Relaxed structures: Ga4AlAs5

Films of Ga4AlAs5 with (11-20) faces were cut to different thicknesses. Each has the bulk's composition, and bare surfaces. Indices refer to the conventional cell of the ordered crystal (R3m). On the cubic axes of the simpler crystal in which Al and Ga aren't told apart, (11-20) is of the type {110}. The in-plane lattice was held at the bulk's, and all atoms relaxed.

The (11-20) surface of Ga4AlAs5 (Cm), 4.0 Å film, relaxed in r2SCAN (VASP):
20
Lattice="16.5133 0.0035 0 -0.9721 6.875 0 0 0 15.0127" pbc="T T F"
As 10.835 0.189 6.27
As 4.03 1.571 6.27
As 13.747 2.927 6.26
As 6.94 4.336 6.27
As 0.149 5.676 6.274
Ga 12.974 0.832 7.224
Ga 6.162 2.24 7.219
Ga 15.887 3.572 7.21
Ga 9.081 4.97 7.226
Al 2.271 6.362 7.244
Ga 16.373 0.134 7.802
Ga 9.567 1.533 7.786
Al 2.757 2.925 7.768
Ga 12.488 4.269 7.789
Ga 5.676 5.677 7.794
As 7.426 0.899 8.742
As 0.635 2.239 8.738
As 10.349 3.626 8.743
As 3.544 5.008 8.743
As 13.261 6.365 8.752

The (11-20) surface of Ga4AlAs5 (Cm), 4.0 Å film, relaxed in PBEsol (GPAW):
20
Lattice="16.576 -0.0057 0 -0.9796 6.9024 0 0 0 15.0127" pbc="T T F"
As 10.879 0.183 6.249
As 4.045 1.566 6.249
As 13.808 2.928 6.243
As 6.965 4.343 6.247
As 0.161 5.687 6.251
Ga 13.019 0.835 7.241
Ga 6.176 2.248 7.237
Ga 15.945 3.581 7.237
Ga 9.106 4.991 7.239
Al 2.269 6.393 7.269
Al 2.759 2.942 7.743
Ga 16.434 0.13 7.776
Ga 9.596 1.539 7.774
Ga 12.529 4.286 7.772
Ga 5.686 5.699 7.776
As 7.455 0.892 8.766
As 0.651 2.236 8.762
As 10.389 3.634 8.764
As 3.555 5.018 8.764
As 13.318 6.38 8.77

The (11-20) surface of Ga4AlAs5 (Cm), 6.0 Å film, relaxed in r2SCAN (VASP):
30
Lattice="16.5133 0.0035 0 -0.9721 6.875 0 0 0 17.0253" pbc="T T F"
As 10.676 0.358 6.275
As 3.872 1.734 6.289
As 13.58 3.11 6.274
As 6.783 4.486 6.278
As -0.016 5.861 6.274
Ga 12.977 0.835 6.873
Ga 6.169 2.217 6.88
Ga 15.88 3.596 6.866
Ga 9.087 4.963 6.873
Al 2.28 6.344 6.886
As 7.432 0.885 8.513
Ga 9.895 1.188 8.513
As 0.621 2.268 8.513
Al 3.082 2.561 8.513
As 10.341 3.633 8.513
Ga 12.805 3.942 8.513
As 3.528 5.006 8.513
Ga 5.998 5.321 8.513
As 13.259 6.384 8.513
Ga -0.791 6.699 8.513
Ga 6.169 2.217 10.145
Al 2.28 6.344 10.14
Ga 12.977 0.835 10.152
Ga 15.88 3.596 10.159
Ga 9.087 4.963 10.152
As 3.872 1.734 10.736
As 6.783 4.486 10.747
As 10.676 0.358 10.75
As 13.58 3.11 10.752
As -0.016 5.861 10.752

The (11-20) surface of Ga4AlAs5 (Cm), 6.0 Å film, relaxed in PBEsol (GPAW):
30
Lattice="16.576 -0.0057 0 -0.9796 6.9024 0 0 0 17.0253" pbc="T T F"
As 10.708 0.362 6.259
As 3.874 1.744 6.273
As 13.626 3.125 6.258
As 6.796 4.506 6.263
As -0.025 5.897 6.258
Ga 13.023 0.838 6.883
Ga 6.185 2.223 6.892
Ga 15.939 3.608 6.878
Ga 9.113 4.982 6.884
Al 2.276 6.374 6.909
As 7.469 0.872 8.513
Ga 9.949 1.171 8.513
As 0.638 2.27 8.513
Al 3.109 2.549 8.513
As 10.389 3.632 8.513
Ga 12.869 3.934 8.513
As 3.543 5.008 8.513
Ga 6.028 5.319 8.513
As 13.316 6.394 8.513
Ga -0.781 6.713 8.513
Ga 13.023 0.838 10.142
Ga 6.185 2.223 10.133
Ga 15.939 3.608 10.148
Ga 9.113 4.982 10.141
Al 2.276 6.374 10.116
As 10.708 0.362 10.767
As 3.874 1.744 10.752
As 13.626 3.125 10.767
As 6.796 4.506 10.762
As -0.025 5.897 10.768

The (11-20) surface of Ga4AlAs5 (Cm), 8.1 Å film, relaxed in r2SCAN (VASP):
40
Lattice="16.5133 0.0035 0 -0.9721 6.875 0 0 0 19.038" pbc="T T F"
As 10.67 0.362 6.261
As 3.876 1.731 6.261
As 13.581 3.108 6.256
As 6.778 4.494 6.265
As -0.022 5.857 6.262
Ga 12.935 0.879 6.974
Ga 6.13 2.265 6.974
Ga 15.842 3.631 6.968
Ga 9.044 5.012 6.974
Al 2.233 6.391 6.99
Ga 9.819 1.269 8.397
Al 3.028 2.634 8.384
Ga 12.734 4.014 8.395
Ga 5.928 5.397 8.403
Ga -0.867 6.767 8.397
As 7.382 0.937 8.565
As 0.587 2.308 8.562
As 10.295 3.684 8.565
As 3.485 5.053 8.57
As 13.211 6.43 8.569
As 10.781 0.246 10.473
As 3.971 1.615 10.468
As 13.697 2.992 10.469
As 6.896 4.374 10.473
As 0.101 5.745 10.476
Ga 13.22 0.577 10.643
Ga 6.414 1.96 10.635
Ga -0.381 3.329 10.641
Ga 9.333 4.706 10.641
Al 2.541 6.071 10.654
Al 2.719 2.953 12.048
Ga 16.328 0.193 12.07
Ga 9.53 1.574 12.064
Ga 12.449 4.317 12.064
Ga 5.644 5.703 12.064
As 7.264 1.056 12.773
As 0.464 2.419 12.776
As 10.184 3.8 12.777
As 3.39 5.168 12.777
As 13.095 6.546 12.782

The (11-20) surface of Ga4AlAs5 (Cm), 8.1 Å film, relaxed in PBEsol (GPAW):
40
Lattice="16.576 -0.0057 0 -0.9796 6.9024 0 0 0 19.038" pbc="T T F"
As 10.707 0.359 6.234
As 3.879 1.735 6.24
As 13.632 3.12 6.231
As 6.795 4.504 6.24
As -0.025 5.89 6.236
Ga 12.975 0.887 6.989
Ga 6.14 2.272 6.997
Ga 15.897 3.651 6.987
Ga 9.065 5.031 6.991
Al 2.223 6.428 7.03
Ga 9.866 1.259 8.385
Al 3.044 2.632 8.376
Ga 12.789 4.02 8.381
Ga 5.954 5.404 8.391
Ga -0.868 6.793 8.384
As 7.417 0.926 8.575
As 0.596 2.317 8.574
As 10.339 3.686 8.574
As 3.5 5.059 8.582
As 13.262 6.447 8.579
As 10.829 0.235 10.464
As 3.989 1.608 10.456
As 13.752 2.996 10.459
As 6.927 4.377 10.463
As 0.106 5.768 10.464
Ga 6.444 1.952 10.647
Ga 13.279 0.569 10.657
Ga -0.378 3.342 10.654
Ga 9.376 4.71 10.653
Al 2.554 6.083 10.662
Ga 9.555 1.58 12.047
Al 2.712 2.976 12.008
Ga 12.485 4.339 12.049
Ga 5.65 5.724 12.041
Ga 16.387 0.2 12.051
As 7.285 1.053 12.798
As 0.465 2.439 12.802
As 10.217 3.81 12.804
As 3.389 5.186 12.798
As 13.142 6.571 12.807
